Relaxed structures: BiI

In BiI, one I atom in 12 (site 2 of 2) was replaced by S, Cl or Se. All runs used one cell of 24 atoms, in which the atoms and the lattice relaxed.

BiI (C2/m), relaxed in rev-vdW-DF2 (VASP):
{"group": "C2/m", "cell": {"a": 14.819, "b": 4.384, "c": 10.663, "beta": 108.97}, "sites": [["Bi", "4i", 0.1761, 0, 0.9861], ["Bi", "4i", 0.2029, 0, 0.2855], ["I", "4i", 0.0442, 0.5, 0.2216], ["I", "4i", 0.1383, 0, 0.6131]]}

S substituting for I (site 2 of 2) in BiI (C2/m), 1 in 12, relaxed in rev-vdW-DF2 (VASP):
24
Lattice="7.2665 6.5433 -0.2036 -7.2665 6.5433 0.2036 -3.1234 0 10.1402" pbc="T T T"
Bi 4.793 6.543 -0.076
Bi -2.608 4.351 0.248
Bi -2.608 8.736 0.248
I -0.176 2.163 2.206
I -0.216 6.543 2.19
I -0.176 10.924 2.206
Bi 2.109 4.565 2.908
Bi 2.109 8.522 2.908
Bi -5.374 6.543 2.99
S 3.584 6.543 3.812
I -3.293 4.318 4.06
I -3.293 8.768 4.06
I 0.194 4.393 6.074
I 0.194 8.694 6.074
I -7.153 6.543 6.312
Bi 2.268 6.543 6.977
Bi -5.125 4.37 7.346
Bi -5.125 8.717 7.346
I -2.93 2.227 7.894
I -2.973 6.543 7.929
I -2.93 10.859 7.894
Bi -0.473 4.435 9.974
Bi -0.473 8.651 9.974
Bi -7.805 6.543 10.126

Cl substituting for I (site 2 of 2) in BiI (C2/m), 1 in 12, relaxed in r2SCAN+D3(BJ) (VASP):
24
Lattice="7.4549 6.528 -0.1901 -7.4549 6.528 0.1901 -3.1865 0 10.1284" pbc="T T T"
Bi 4.802 6.528 0.008
Bi -2.678 4.351 0.174
Bi -2.678 8.705 0.174
I 0.092 2.203 2.314
I 0.031 6.528 2.251
I 0.092 10.853 2.314
Bi 2.211 4.402 2.856
Bi 2.211 8.654 2.856
Bi -5.233 6.528 3.062
Cl 3.923 6.528 3.509
I -3.211 4.322 3.946
I -3.211 8.734 3.946
I 0.059 4.376 6.205
I 0.059 8.68 6.205
I -7.446 6.528 6.372
Bi 2.127 6.528 7.112
Bi -5.386 4.36 7.278
Bi -5.386 8.696 7.278
I -3.218 2.202 7.86
I -3.24 6.528 7.861
I -3.218 10.854 7.86
Bi -0.491 4.363 9.967
Bi -0.491 8.693 9.967
Bi -7.958 6.528 10.166

Cl substituting for I (site 2 of 2) in BiI (C2/m), 1 in 12, relaxed in rev-vdW-DF2 (VASP):
24
Lattice="7.403 6.5551 -0.2297 -7.403 6.5551 0.2297 -3.219 0 10.093" pbc="T T T"
Bi 4.787 6.555 0.024
Bi -2.649 4.371 0.222
Bi -2.649 8.739 0.222
I -0.049 6.555 2.221
I 0.008 2.222 2.275
I 0.008 10.889 2.275
Bi 2.147 4.421 2.825
Bi 2.147 8.689 2.825
Bi -5.26 6.555 3.061
Cl 3.862 6.555 3.53
I -3.231 4.349 3.984
I -3.231 8.761 3.984
I 0.046 4.401 6.134
I 0.046 8.709 6.134
I -7.417 6.555 6.33
Bi 2.121 6.555 7.076
Bi -5.353 4.38 7.275
Bi -5.353 8.73 7.275
I -3.164 2.22 7.853
I -3.192 6.555 7.857
I -3.164 10.89 7.853
Bi -0.554 4.384 9.884
Bi -0.554 8.727 9.884
Bi -7.975 6.555 10.114

Se substituting for I (site 2 of 2) in BiI (C2/m), 1 in 12, relaxed in r2SCAN+D3(BJ) (VASP):
24
Lattice="7.3068 6.5311 -0.1859 -7.3068 6.5311 0.1859 -3.1142 0 10.2139" pbc="T T T"
Bi -2.629 4.354 0.205
Bi -2.629 8.709 0.205
I -0.173 2.126 2.222
I -0.175 6.531 2.219
I -0.173 10.936 2.222
Bi 2.106 4.52 2.929
Bi 2.106 8.543 2.929
Bi -5.407 6.531 2.985
Se 3.676 6.531 3.921
I -3.328 4.308 4.044
I -3.328 8.754 4.044
I 0.237 4.388 6.153
I 0.237 8.674 6.153
I -7.152 6.531 6.392
Bi 2.301 6.531 7.019
Bi -5.135 4.363 7.4
Bi -5.135 8.699 7.4
I -2.954 2.223 7.926
I -2.954 10.839 7.926
I -3 6.531 7.975
Bi -0.422 4.424 10.103
Bi 1.688 6.531 10.09
Bi -0.422 8.638 10.103
Bi -7.821 6.531 10.217

Se substituting for I (site 2 of 2) in BiI (C2/m), 1 in 12, relaxed in rev-vdW-DF2 (VASP):
24
Lattice="7.2589 6.5555 -0.204 -7.2589 6.5555 0.204 -3.1202 0 10.17" pbc="T T T"
Bi 4.78 6.556 -0.088
Bi -2.606 4.365 0.241
Bi -2.606 8.746 0.241
I -0.199 2.161 2.207
I -0.195 6.556 2.192
I -0.199 10.95 2.207
Bi 2.098 4.538 2.907
Bi 2.098 8.573 2.907
Bi -5.387 6.556 2.99
Se 3.704 6.556 3.909
I -3.299 4.345 4.063
I -3.299 8.766 4.063
I 0.192 4.4 6.091
I 0.192 8.711 6.091
I -7.145 6.556 6.334
Bi 2.261 6.556 6.984
Bi -5.12 4.379 7.37
Bi -5.12 8.732 7.37
I -2.934 2.23 7.924
I -2.971 6.556 7.948
I -2.934 10.881 7.924
Bi -0.473 4.44 10.004
Bi -0.473 8.671 10.004
Bi -7.805 6.556 10.156
